Relaxed structures: Sc3In3Al2N8

In Sc3In3Al2N8, one Al atom in 4 (site 2 of 2) was replaced by Co or Zn. All runs used one cell of 32 atoms, in which the atoms and the lattice relaxed.

Sc3In3Al2N8 (P3m1), relaxed in r2SCAN:
{"group": "P3m1", "cell": {"a": 6.866, "c": 5.365}, "sites": [["Al", "1a", 0, 0, 0.5013], ["Al", "1c", "2/3", "1/3", 0.996], ["In", "3d", 0.5024, 0.0047, 0.494], ["N", "1a", 0, 0, 0.8544], ["N", "1c", "2/3", "1/3", 0.345], ["N", "3d", 0.1519, 0.3038, 0.3836], ["N", "3d", 0.5102, 0.0205, 0.9001], ["Sc", "3d", 0.1628, 0.3256, 0.99]]}

Sc3In3Al2N8 (P3m1), relaxed in PBEsol:
{"group": "P3m1", "cell": {"a": 6.85, "c": 5.344}, "sites": [["Al", "1a", 0, 0, 0.4988], ["Al", "1c", "2/3", "1/3", 0.0051], ["In", "3d", 0.5021, 0.0042, 0.506], ["N", "1a", 0, 0, 0.1435], ["N", "1c", "2/3", "1/3", 0.6538], ["N", "3d", 0.1522, 0.3044, 0.6175], ["N", "3d", 0.5095, 0.0191, 0.0994], ["Sc", "3d", 0.163, 0.3259, 0.0101]]}

Sc3In3Al2N8 (P3m1), relaxed in r2SCAN+rVV10:
{"group": "P3m1", "cell": {"a": 6.855, "c": 5.347}, "sites": [["Al", "1a", 0, 0, 0.4989], ["Al", "1c", "2/3", "1/3", 0.0042], ["In", "3d", 0.5023, 0.0046, 0.5063], ["N", "1a", 0, 0, 0.1453], ["N", "1c", "2/3", "1/3", 0.6546], ["N", "3d", 0.1519, 0.3038, 0.6162], ["N", "3d", 0.5102, 0.0205, 0.0996], ["Sc", "3d", 0.1629, 0.3257, 0.0103]]}

Co substituting for Al (site 2 of 2) in Sc3In3Al2N8 (P3m1), 1 in 4, spin-polarized, relaxed in r2SCAN:
{"group": "P3m1", "cell": {"a": 6.875, "c": 10.74}, "sites": [["Al", "1a", 0, 0, 0.9982], ["Al", "1b", "1/3", "2/3", 0.2506], ["Al", "1b", "1/3", "2/3", 0.7515], ["Co", "1a", 0, 0, 0.4945], ["In", "3d", 0.3291, 0.1646, 0.2464], ["In", "3d", 0.3295, 0.1648, 0.7474], ["N", "1a", 0, 0, 0.1728], ["N", "1a", 0, 0, 0.6735], ["N", "1b", "1/3", "2/3", 0.4266], ["N", "1b", "1/3", "2/3", 0.9276], ["N", "3d", 0.0297, 0.5148, 0.6928], ["N", "3d", 0.03, 0.515, 0.1913], ["N", "3d", 0.3128, 0.1564, 0.9505], ["N", "3d", 0.3201, 0.1601, 0.4494], ["Sc", "3d", 0.0079, 0.5039, 0.995], ["Sc", "3d", 0.0081, 0.504, 0.4953]]}

Co substituting for Al (site 2 of 2) in Sc3In3Al2N8 (P3m1), 1 in 4, spin-polarized, relaxed in PBEsol:
{"group": "P3m1", "cell": {"a": 6.854, "c": 10.694}, "sites": [["Al", "1a", 0, 0, 0.9974], ["Al", "1b", "1/3", "2/3", 0.2507], ["Al", "1b", "1/3", "2/3", 0.7515], ["Co", "1a", 0, 0, 0.4931], ["In", "3d", 0.3293, 0.1646, 0.2468], ["In", "3d", 0.3296, 0.1648, 0.747], ["N", "1a", 0, 0, 0.1731], ["N", "1a", 0, 0, 0.6718], ["N", "1b", "1/3", "2/3", 0.4279], ["N", "1b", "1/3", "2/3", 0.9288], ["N", "3d", 0.0291, 0.5146, 0.6923], ["N", "3d", 0.0292, 0.5146, 0.1911], ["N", "3d", 0.3143, 0.1571, 0.9505], ["N", "3d", 0.3186, 0.1593, 0.4505], ["Sc", "3d", 0.0074, 0.5037, 0.9949], ["Sc", "3d", 0.0078, 0.5039, 0.4955]]}

Co substituting for Al (site 2 of 2) in Sc3In3Al2N8 (P3m1), 1 in 4, spin-polarized, relaxed in r2SCAN+rVV10:
{"group": "P3m1", "cell": {"a": 6.865, "c": 10.7}, "sites": [["Al", "1a", 0, 0, 0.998], ["Al", "1b", "1/3", "2/3", 0.2505], ["Al", "1b", "1/3", "2/3", 0.7514], ["Co", "1a", 0, 0, 0.4942], ["In", "3d", 0.3293, 0.1646, 0.2462], ["In", "3d", 0.3296, 0.1648, 0.7471], ["N", "1a", 0, 0, 0.1731], ["N", "1a", 0, 0, 0.6736], ["N", "1b", "1/3", "2/3", 0.4269], ["N", "1b", "1/3", "2/3", 0.9278], ["N", "3d", 0.0297, 0.5148, 0.693], ["N", "3d", 0.0299, 0.515, 0.1915], ["N", "3d", 0.3128, 0.1564, 0.9507], ["N", "3d", 0.3199, 0.16, 0.4497], ["Sc", "3d", 0.0077, 0.5039, 0.9948], ["Sc", "3d", 0.008, 0.504, 0.4952]]}

Zn substituting for Al (site 2 of 2) in Sc3In3Al2N8 (P3m1), 1 in 4, spin-polarized, relaxed in r2SCAN:
{"group": "P3m1", "cell": {"a": 6.891, "c": 10.751}, "sites": [["Al", "1a", 0, 0, 0.9981], ["Al", "1b", "1/3", "2/3", 0.2504], ["Al", "1b", "1/3", "2/3", 0.752], ["In", "3d", 0.33, 0.165, 0.2461], ["In", "3d", 0.331, 0.1655, 0.7478], ["N", "1a", 0, 0, 0.1732], ["N", "1a", 0, 0, 0.6802], ["N", "1b", "1/3", "2/3", 0.4257], ["N", "1b", "1/3", "2/3", 0.928], ["N", "3d", 0.0297, 0.5148, 0.6941], ["N", "3d", 0.0308, 0.5154, 0.1901], ["N", "3d", 0.3126, 0.1563, 0.9513], ["N", "3d", 0.3318, 0.1659, 0.4468], ["Sc", "3d", 0.0081, 0.504, 0.9944], ["Sc", "3d", 0.0082, 0.5041, 0.4956], ["Zn", "1a", 0, 0, 0.494]]}

Zn substituting for Al (site 2 of 2) in Sc3In3Al2N8 (P3m1), 1 in 4, spin-polarized, relaxed in PBEsol:
{"group": "P3m1", "cell": {"a": 6.871, "c": 10.71}, "sites": [["Al", "1a", 0, 0, 0.9974], ["Al", "1b", "1/3", "2/3", 0.2504], ["Al", "1b", "1/3", "2/3", 0.7519], ["In", "3d", 0.3303, 0.1651, 0.2464], ["In", "3d", 0.3313, 0.1657, 0.7477], ["N", "1a", 0, 0, 0.1735], ["N", "1a", 0, 0, 0.6801], ["N", "1b", "1/3", "2/3", 0.4268], ["N", "1b", "1/3", "2/3", 0.9291], ["N", "3d", 0.029, 0.5145, 0.6935], ["N", "3d", 0.0301, 0.515, 0.1897], ["N", "3d", 0.3141, 0.157, 0.9514], ["N", "3d", 0.3315, 0.1657, 0.4473], ["Sc", "3d", 0.0076, 0.5038, 0.9943], ["Sc", "3d", 0.0078, 0.5039, 0.4954], ["Zn", "1a", 0, 0, 0.494]]}

Zn substituting for Al (site 2 of 2) in Sc3In3Al2N8 (P3m1), 1 in 4, spin-polarized, relaxed in r2SCAN+rVV10:
{"group": "P3m1", "cell": {"a": 6.882, "c": 10.704}, "sites": [["Al", "1a", 0, 0, 0.9979], ["Al", "1b", "1/3", "2/3", 0.2503], ["Al", "1b", "1/3", "2/3", 0.752], ["In", "3d", 0.33, 0.165, 0.2459], ["In", "3d", 0.3312, 0.1656, 0.7473], ["N", "1a", 0, 0, 0.1734], ["N", "1a", 0, 0, 0.6801], ["N", "1b", "1/3", "2/3", 0.426], ["N", "1b", "1/3", "2/3", 0.9284], ["N", "3d", 0.0298, 0.5149, 0.6943], ["N", "3d", 0.0306, 0.5153, 0.1904], ["N", "3d", 0.3125, 0.1563, 0.9513], ["N", "3d", 0.3314, 0.1657, 0.4473], ["Sc", "3d", 0.0079, 0.5039, 0.9941], ["Sc", "3d", 0.0082, 0.5041, 0.4955], ["Zn", "1a", 0, 0, 0.4934]]}
